Relaxed structures: YPt3

One point defect at a time was put into YPt3: Y vacancy; Pt-on-Y antisite; Pt vacancy. The perfect cell has 32 atoms. Its lattice was held, and the atoms relaxed.

A neutral Y vacancy in YPt3 (Pm-3m), 32-atom cell, relaxed in PBEsol (GPAW):
{"group": "Pm-3m", "cell": {"a": 8.123}, "sites": [["Pt", "12i", 0, 0.2424, 0.2424], ["Pt", "12j", 0.2491, 0.2491, 0.5], ["Y", "1b", 0.5, 0.5, 0.5], ["Y", "3c", 0, 0.5, 0.5], ["Y", "3d", 0, 0, 0.5]]}

A neutral Pt-on-Y antisite in YPt3 (Pm-3m), 32-atom cell, relaxed in PBEsol (GPAW):
{"group": "Pm-3m", "cell": {"a": 8.123}, "sites": [["Pt", "1a", 0, 0, 0], ["Pt", "12i", 0, 0.2449, 0.2449], ["Pt", "12j", 0.2495, 0.2495, 0.5], ["Y", "1b", 0.5, 0.5, 0.5], ["Y", "3c", 0, 0.5, 0.5], ["Y", "3d", 0, 0, 0.5]]}

A neutral Pt vacancy in YPt3 (Pm-3m), 32-atom cell, relaxed in PBEsol (GPAW):
{"group": "P4/mmm", "cell": {"a": 8.123, "c": 8.123}, "sites": [["Pt", "1b", 0, 0, 0.5], ["Pt", "1c", 0.5, 0.5, 0], ["Pt", "1d", 0.5, 0.5, 0.5], ["Pt", "2e", 0, 0.5, 0.5], ["Pt", "2f", 0, 0.5, 0], ["Pt", "8s", 0, 0.2479, 0.2539], ["Pt", "8t", 0.2492, 0.5, 0.2457], ["Y", "4j", 0.241, 0.241, 0], ["Y", "4k", 0.2522, 0.2522, 0.5]]}
